Relaxed structures: MgPdZn2

In MgPdZn2, every Pd atom was replaced by Ag, Ir or Au. Each began in the structure of MgPdZn2, and the atoms and the lattice relaxed within its symmetry.

MgPdZn2 (I4/mmm), relaxed in PBEsol (our DFT code):
{"group": "I4/mmm", "cell": {"a": 3.788, "c": 8.125}, "sites": [["Mg", "2a", 0, 0, 0], ["Pd", "2b", 0, 0, 0.5], ["Zn", "4d", 0, 0.5, 0.25]]}

MgPdZn2 (I4/mmm), relaxed in optB86b-vdW (VASP):
{"group": "I4/mmm", "cell": {"a": 3.811, "c": 8.215}, "sites": [["Mg", "2a", 0, 0, 0], ["Pd", "2b", 0, 0, 0.5], ["Zn", "4d", 0, 0.5, 0.25]]}

MgPdZn2 (I4/mmm), relaxed in r2SCAN-L (VASP):
{"group": "I4/mmm", "cell": {"a": 3.816, "c": 8.245}, "sites": [["Mg", "2a", 0, 0, 0], ["Pd", "2b", 0, 0, 0.5], ["Zn", "4d", 0, 0.5, 0.25]]}

MgPdZn2 (I4/mmm), relaxed in HSE06 (our DFT code):
{"group": "I4/mmm", "cell": {"a": 3.821, "c": 8.302}, "sites": [["Mg", "2a", 0, 0, 0], ["Pd", "2b", 0, 0, 0.5], ["Zn", "4d", 0, 0.5, 0.25]]}

MgPdZn2 (I4/mmm), relaxed in LDA (SIESTA):
{"group": "I4/mmm", "cell": {"a": 3.734, "c": 8.015}, "sites": [["Mg", "2a", 0, 0, 0], ["Pd", "2b", 0, 0, 0.5], ["Zn", "4d", 0, 0.5, 0.25]]}

MgAgZn2 (I4/mmm), relaxed in optB86b-vdW (VASP):
{"group": "I4/mmm", "cell": {"a": 4.026, "c": 7.993}, "sites": [["Ag", "2b", 0, 0, 0.5], ["Mg", "2a", 0, 0, 0], ["Zn", "4d", 0, 0.5, 0.25]]}

MgIrZn2 (I4/mmm), relaxed in PBEsol (our DFT code):
{"group": "I4/mmm", "cell": {"a": 3.797, "c": 7.859}, "sites": [["Ir", "2b", 0, 0, 0.5], ["Mg", "2a", 0, 0, 0], ["Zn", "4d", 0, 0.5, 0.25]]}

MgIrZn2 (I4/mmm), relaxed in optB86b-vdW (VASP):
{"group": "I4/mmm", "cell": {"a": 3.818, "c": 7.942}, "sites": [["Ir", "2b", 0, 0, 0.5], ["Mg", "2a", 0, 0, 0], ["Zn", "4d", 0, 0.5, 0.25]]}

MgIrZn2 (I4/mmm), relaxed in LDA (SIESTA):
{"group": "I4/mmm", "cell": {"a": 3.75, "c": 7.803}, "sites": [["Ir", "2b", 0, 0, 0.5], ["Mg", "2a", 0, 0, 0], ["Zn", "4d", 0, 0.5, 0.25]]}

MgAuZn2 (I4/mmm), relaxed in optB86b-vdW (VASP):
{"group": "I4/mmm", "cell": {"a": 4.025, "c": 7.849}, "sites": [["Au", "2b", 0, 0, 0.5], ["Mg", "2a", 0, 0, 0], ["Zn", "4d", 0, 0.5, 0.25]]}

MgAuZn2 (I4/mmm), relaxed in r2SCAN-L (VASP):
{"group": "I4/mmm", "cell": {"a": 4.022, "c": 7.875}, "sites": [["Au", "2b", 0, 0, 0.5], ["Mg", "2a", 0, 0, 0], ["Zn", "4d", 0, 0.5, 0.25]]}

MgAuZn2 (I4/mmm), relaxed in LDA (SIESTA):
{"group": "I4/mmm", "cell": {"a": 3.943, "c": 7.642}, "sites": [["Au", "2b", 0, 0, 0.5], ["Mg", "2a", 0, 0, 0], ["Zn", "4d", 0, 0.5, 0.25]]}

MgAuZn2 (I4/mmm), held on the lattice of MgPdZn2, relaxed in r2SCAN (our DFT code):
{"group": "I4/mmm", "cell": {"a": 3.797, "c": 8.198}, "sites": [["Au", "2b", 0, 0, 0.5], ["Mg", "2a", 0, 0, 0], ["Zn", "4d", 0, 0.5, 0.25]]}

MgAuZn2 (I4/mmm), held on the lattice of MgPdZn2, relaxed in PBEsol (our DFT code):
{"group": "I4/mmm", "cell": {"a": 3.788, "c": 8.125}, "sites": [["Au", "2b", 0, 0, 0.5], ["Mg", "2a", 0, 0, 0], ["Zn", "4d", 0, 0.5, 0.25]]}

MgAuZn2 (I4/mmm), held on the lattice of MgPdZn2, relaxed in optB86b-vdW (VASP):
{"group": "I4/mmm", "cell": {"a": 3.811, "c": 8.215}, "sites": [["Au", "2b", 0, 0, 0.5], ["Mg", "2a", 0, 0, 0], ["Zn", "4d", 0, 0.5, 0.25]]}

MgAuZn2 (I4/mmm), held on the lattice of MgPdZn2, relaxed in HSE06 (our DFT code):
{"group": "I4/mmm", "cell": {"a": 3.821, "c": 8.302}, "sites": [["Au", "2b", 0, 0, 0.5], ["Mg", "2a", 0, 0, 0], ["Zn", "4d", 0, 0.5, 0.25]]}

MgAuZn2 (I4/mmm), held on the lattice of MgPdZn2, relaxed in LDA (SIESTA):
{"group": "I4/mmm", "cell": {"a": 3.734, "c": 8.015}, "sites": [["Au", "2b", 0, 0, 0.5], ["Mg", "2a", 0, 0, 0], ["Zn", "4d", 0, 0.5, 0.25]]}
